Relaxed structures: Nb3Ir

In Nb3Ir, one Ir atom in 8 was replaced by Zr, Hf or Re. All runs used one cell of 32 atoms, in which the atoms and the lattice relaxed.

Nb3Ir (Pm-3n), relaxed in HSEsol:
{"group": "Pm-3n", "cell": {"a": 5.097}, "sites": [["Ir", "2a", 0, 0, 0], ["Nb", "6d", 0, 0.25, 0.5]]}

Zr substituting for Ir in Nb3Ir (Pm-3n), 1 in 8, relaxed in r2SCAN:
{"group": "Im-3", "cell": {"a": 10.348}, "sites": [["Ir", "6b", 0, 0, 0.5], ["Ir", "8c", 0.25, 0.25, 0.25], ["Nb", "24g", 0, 0.1278, 0.2539], ["Nb", "24g", 0, 0.3762, 0.2512], ["Zr", "2a", 0, 0, 0]]}

Zr substituting for Ir in Nb3Ir (Pm-3n), 1 in 8, relaxed in PBEsol:
{"group": "Im-3", "cell": {"a": 10.27}, "sites": [["Ir", "6b", 0, 0, 0.5], ["Ir", "8c", 0.25, 0.25, 0.25], ["Nb", "24g", 0, 0.1274, 0.2544], ["Nb", "24g", 0, 0.3759, 0.2511], ["Zr", "2a", 0, 0, 0]]}

Zr substituting for Ir in Nb3Ir (Pm-3n), 1 in 8, relaxed in r2SCAN+SOC:
{"group": "Im-3", "cell": {"a": 10.348}, "sites": [["Ir", "6b", 0, 0, 0.5], ["Ir", "8c", 0.25, 0.25, 0.25], ["Nb", "24g", 0, 0.1278, 0.254], ["Nb", "24g", 0, 0.3762, 0.2512], ["Zr", "2a", 0, 0, 0]]}

Zr substituting for Ir in Nb3Ir (Pm-3n), 1 in 8, relaxed in HSE06:
{"group": "Im-3", "cell": {"a": 10.306}, "sites": [["Ir", "6b", 0, 0, 0.5], ["Ir", "8c", 0.25, 0.25, 0.25], ["Nb", "24g", 0, 0.1284, 0.253], ["Nb", "24g", 0, 0.3767, 0.2514], ["Zr", "2a", 0, 0, 0]]}

Zr substituting for Ir in Nb3Ir (Pm-3n), 1 in 8, relaxed in HSEsol:
{"group": "Im-3", "cell": {"a": 10.241}, "sites": [["Ir", "6b", 0, 0, 0.5], ["Ir", "8c", 0.25, 0.25, 0.25], ["Nb", "24g", 0, 0.1283, 0.2531], ["Nb", "24g", 0, 0.3765, 0.2514], ["Zr", "2a", 0, 0, 0]]}

Hf substituting for Ir in Nb3Ir (Pm-3n), 1 in 8, relaxed in r2SCAN:
{"group": "Im-3", "cell": {"a": 10.344}, "sites": [["Hf", "2a", 0, 0, 0], ["Ir", "6b", 0, 0, 0.5], ["Ir", "8c", 0.25, 0.25, 0.25], ["Nb", "24g", 0, 0.1279, 0.2529], ["Nb", "24g", 0, 0.3763, 0.251]]}

Hf substituting for Ir in Nb3Ir (Pm-3n), 1 in 8, relaxed in PBEsol:
{"group": "Im-3", "cell": {"a": 10.266}, "sites": [["Hf", "2a", 0, 0, 0], ["Ir", "6b", 0, 0, 0.5], ["Ir", "8c", 0.25, 0.25, 0.25], ["Nb", "24g", 0, 0.1274, 0.2536], ["Nb", "24g", 0, 0.376, 0.251]]}

Hf substituting for Ir in Nb3Ir (Pm-3n), 1 in 8, relaxed in r2SCAN+SOC:
{"group": "Im-3", "cell": {"a": 10.343}, "sites": [["Hf", "2a", 0, 0, 0], ["Ir", "6b", 0, 0, 0.5], ["Ir", "8c", 0.25, 0.25, 0.25], ["Nb", "24g", 0, 0.1278, 0.253], ["Nb", "24g", 0, 0.3763, 0.251]]}

Hf substituting for Ir in Nb3Ir (Pm-3n), 1 in 8, relaxed in HSE06:
{"group": "Im-3", "cell": {"a": 10.303}, "sites": [["Hf", "2a", 0, 0, 0], ["Ir", "6b", 0, 0, 0.5], ["Ir", "8c", 0.25, 0.25, 0.25], ["Nb", "24g", 0, 0.1285, 0.2522], ["Nb", "24g", 0, 0.3768, 0.2512]]}

Hf substituting for Ir in Nb3Ir (Pm-3n), 1 in 8, relaxed in HSEsol:
{"group": "Im-3", "cell": {"a": 10.238}, "sites": [["Hf", "2a", 0, 0, 0], ["Ir", "6b", 0, 0, 0.5], ["Ir", "8c", 0.25, 0.25, 0.25], ["Nb", "24g", 0, 0.1284, 0.2524], ["Nb", "24g", 0, 0.3766, 0.2512]]}

Re substituting for Ir in Nb3Ir (Pm-3n), 1 in 8, relaxed in r2SCAN:
{"group": "Im-3", "cell": {"a": 10.305}, "sites": [["Ir", "6b", 0, 0, 0.5], ["Ir", "8c", 0.25, 0.25, 0.25], ["Nb", "24g", 0, 0.125, 0.2489], ["Nb", "24g", 0, 0.3754, 0.2506], ["Re", "2a", 0, 0, 0]]}

Re substituting for Ir in Nb3Ir (Pm-3n), 1 in 8, relaxed in PBEsol:
{"group": "Im-3", "cell": {"a": 10.23}, "sites": [["Ir", "6b", 0, 0, 0.5], ["Ir", "8c", 0.25, 0.25, 0.25], ["Nb", "24g", 0, 0.125, 0.2492], ["Nb", "24g", 0, 0.3753, 0.2506], ["Re", "2a", 0, 0, 0]]}

Re substituting for Ir in Nb3Ir (Pm-3n), 1 in 8, relaxed in r2SCAN+SOC:
{"group": "Im-3", "cell": {"a": 10.305}, "sites": [["Ir", "6b", 0, 0, 0.5], ["Ir", "8c", 0.25, 0.25, 0.25], ["Nb", "24g", 0, 0.125, 0.249], ["Nb", "24g", 0, 0.3754, 0.2505], ["Re", "2a", 0, 0, 0]]}

Re substituting for Ir in Nb3Ir (Pm-3n), 1 in 8, relaxed in HSE06:
{"group": "Im-3", "cell": {"a": 10.261}, "sites": [["Ir", "6b", 0, 0, 0.5], ["Ir", "8c", 0.25, 0.25, 0.25], ["Nb", "24g", 0, 0.125, 0.2489], ["Nb", "24g", 0, 0.3754, 0.2505], ["Re", "2a", 0, 0, 0]]}

Re substituting for Ir in Nb3Ir (Pm-3n), 1 in 8, relaxed in HSEsol:
{"group": "Im-3", "cell": {"a": 10.199}, "sites": [["Ir", "6b", 0, 0, 0.5], ["Ir", "8c", 0.25, 0.25, 0.25], ["Nb", "24g", 0, 0.125, 0.2489], ["Nb", "24g", 0, 0.3754, 0.2505], ["Re", "2a", 0, 0, 0]]}
